Relaxed structures: CoO2

Sheets with different numbers of (0001) layers were taken from layered CoO2, stacked as in the bulk. Each sheet stands free in vacuum, and its atoms and in-plane lattice relaxed.

CoO2 (P-3m1), spin-polarized, relaxed in PBE+D3(BJ) (GPAW):
{"group": "P-3m1", "cell": {"a": 2.815, "c": 4.34}, "sites": [["Co", "1a", 0, 0, 0], ["O", "2d", "1/3", "2/3", 0.2158]]}

A sheet of CoO2 (P-3m1), 1 layer, spin-polarized, relaxed in PBE+D3(BJ) (GPAW):
3
Lattice="2.8123 0 0 -1.4061 2.4355 0 0 0 14.8613" pbc="T T F"
O 1.406 0.812 6.486
Co 0 0 7.431
O 0 1.624 8.375

A sheet of CoO2 (P-3m1), 2 layers, spin-polarized, relaxed in PBE+D3(BJ) (GPAW):
6
Lattice="2.8126 0 0 -1.4063 2.4358 0 0 0 19.1759" pbc="T T F"
O 1.406 0.812 6.422
Co 0 0 7.366
O 0 1.624 8.307
O 1.406 0.812 10.869
Co 0 0 11.81
O 0 1.624 12.754

A sheet of CoO2 (P-3m1), 3 layers, spin-polarized, relaxed in PBE+D3(BJ) (GPAW):
9
Lattice="2.8129 0 0 -1.4065 2.4361 0 0 0 23.4905" pbc="T T F"
O 1.406 0.812 6.369
Co 0 0 7.313
O 0 1.624 8.254
O 1.406 0.812 10.806
Co 0 0 11.745
O 0 1.624 12.685
O 1.406 0.812 15.236
Co 0 0 16.177
O 0 1.624 17.121
